Crystal record: Hf3MoC4 (Cmmm)

This crystal was modelled from Hf3TaC4 (Cmmm) by replacing Ta by Mo.

How was it computed?
Structure relaxed by r2SCAN in our DFT code. Relaxed separately: the hybrid HSE06 (our DFT code) and PBEsol (our DFT code).

Computing times, on virtual CPUs of a shared AMD EPYC server
Method | k-points | One run
r2SCAN (our DFT code) | 7×7×11 | 58 s on 1 CPU
PBEsol (our DFT code) | 7×7×11 | 32 s on 1 CPU
r2SCAN+rVV10 (VASP) | 7×7×11 | not given
HSE06 (our DFT code) | 6×6×9 | 64 s on 4 CPUs
PBEsol+DMFT (w2dynamics) | 12×8×8 | not given
One run is the wall time to compute the 8-atom cell from scratch, at fixed geometry with those k-points, plus any analysis of its bands, orbitals and charges, which differs between methods. DMFT's k-points and times are for primitive cells, which can have fewer atoms, and one run covers its bands and all the iterations of its loop.

The formation energy's elemental references include diamond-cubic C. HSE06 tends to make a metal's bands too wide and its moments too large, so a GGA is often nearer to measurement. The density of states is a broadened average over interpolated bands, and can be 20% or more from the value at the Fermi level itself.

What does the calculation predict?
Formation energy (eV/atom): r2SCAN gives −0.843, HSE06 gives −0.754, PBEsol gives −0.754
Volume per atom (Å³): r2SCAN gives 11.84, HSE06 gives 11.75, PBEsol gives 11.59
Bulk modulus (GPa): HSE06 gives 277, PBEsol gives 276
Density of states at E_F (states/eV per atom): r2SCAN gives 0.36, HSE06 gives 0.31, PBEsol gives 0.37
Shear modulus (GPa): HSE06 gives 212, PBEsol gives 202
Debye temperature from elasticity (K): HSE06 gives 608, PBEsol gives 592

It has no band gap in r2SCAN, and the states at the Fermi level are mainly Mo d, C p and Hf d. It has none in HSE06 either. Dynamical mean-field theory (PBEsol+DMFT in w2dynamics; U = 3.2 eV and J = 0.53 eV on Mo d) describes the paramagnet at 600 K. Such results depend on U and J. The paramagnet is a Fermi liquid. It has a mass enhancement of 1.1 and no large unscreened d moment.

What is known of its stability?
At 0 K, PBEsol finds an imaginary vibration in a supercell of 128 atoms, which may only come from too few k-points, though HSE06 finds no imaginary vibration at the zone centre.

Where are the atoms?
data_Hf3MoC4
_symmetry_space_group_name_H-M 'Cmmm'
_symmetry_Int_Tables_number 65
_cell_length_a 6.466
_cell_length_b 9.103
_cell_length_c 3.219
_cell_angle_alpha 90
_cell_angle_beta 90
_cell_angle_gamma 90
loop_
_atom_site_label
_atom_site_fract_x
_atom_site_fract_y
_atom_site_fract_z
C1 0.2581 0 0.5
C2 0 0.2536 0
Hf1 0 0 0
Hf2 0.25 0.25 0.5
Mo1 0 0.5 0